Relaxed structures: HfSnO4

One point defect at a time was put into HfSnO4: O vacancy (next to 2 Hf and 1 Sn); Hf-on-Sn antisite. The perfect cell has 24 atoms. Its lattice was held, and the atoms relaxed.

A neutral O vacancy (next to 2 Hf and 1 Sn) in HfSnO4 (Cmmm), 24-atom cell, relaxed in PBE (VASP):
{"group": "Imm2", "cell": {"a": 6.897, "b": 12.891, "c": 6.847}, "sites": [["Hf", "4d", 0, 0.1228, 0.4884], ["Hf", "4d", 0, 0.3677, 0.5192], ["O", "2a", 0, 0, 0.2967], ["O", "2a", 0, 0, 0.6867], ["O", "2b", 0, 0.5, 0.6579], ["O", "4d", 0, 0.246, 0.6939], ["O", "4d", 0, 0.2504, 0.3038], ["O", "8e", 0.1961, 0.3749, 0.9959], ["O", "8e", 0.1966, 0.1249, 0.9925], ["Sn", "2a", 0, 0, 0.9917], ["Sn", "2b", 0, 0.5, 0.0972], ["Sn", "4d", 0, 0.252, 0.9996]]}
